Computed properties of Ca3Ce3Sn2 (Pmmm)

Ca3Ce3Sn2 was derived from Ca3La3Sn2 (Pmmm; itself made from La3Pb by substitution) by replacing La by Ce.

The geometry is from PBEsol (VASP, 500 eV cutoff) under symmetry constraints. Single-point runs followed with revPBE (GPAW). Values from the machine-learned potential PET-OMat-S follow a separate relaxation.

Computing times, on virtual CPUs of a shared server
Method | k-points | One run
PBEsol (VASP) | 8×8×4 | not given
revPBE (GPAW) | 8×8×4 | 37 min on 8 CPUs
PET-OMat-S | n/a | under 1 s on 1 CPU
One run is the wall time to compute the 8-atom cell from scratch, at fixed geometry with those k-points, plus any analysis of its bands, orbitals and charges, which differs between methods.

A machine-learned potential finds that this structure, once disturbed, distorts and gains at least 21 meV per atom. The density of states is a broadened average over interpolated bands, and can be 20% or more from the value at the Fermi level itself. The spins were started parallel, and another order may lie lower.

The crystal is orthorhombic (Pmmm). Its primitive cell in JSON:
{"lattice_angstrom": [[-4.6033, 0.0, 0.0], [0.0, -5.0668, 0.0], [0.0, 0.0, 9.5672]], "species": ["Ca", "Ca", "Ca", "Sn", "Sn", "Ce", "Ce", "Ce"], "fractional": [[0.5, 0.0, 0.0], [0.0, 0.5, 0.0], [0.5, 0.0, 0.5], [0.0, 0.0, 0.7475], [0.0, 0.0, 0.2525], [0.5, 0.5, 0.7198], [0.0, 0.5, 0.5], [0.5, 0.5, 0.2802]]}

Property | Method and value
Formation energy (eV/atom) | PBEsol gives −0.284, PET-OMat-S gives −0.292
Spin moment per atom (μB) | PBEsol gives 0.44, revPBE gives 0.50
Volume per atom (Å³) | PBEsol gives 27.89, PET-OMat-S gives 29.77
Bulk modulus (GPa) | PET-OMat-S gives 32
Density of states at E_F (states/eV per atom) | PBEsol gives 2.47, revPBE gives 2.50

It has no band gap in PBEsol, and the states at the Fermi level are mainly Ce f. Local-orbital PBE in the program CP2K has no result, as it didn't converge within the allowed steps.

At 0 K, PET-OMat-S finds it unstable, with imaginary vibration at the zone centre (down to 27i cm⁻¹).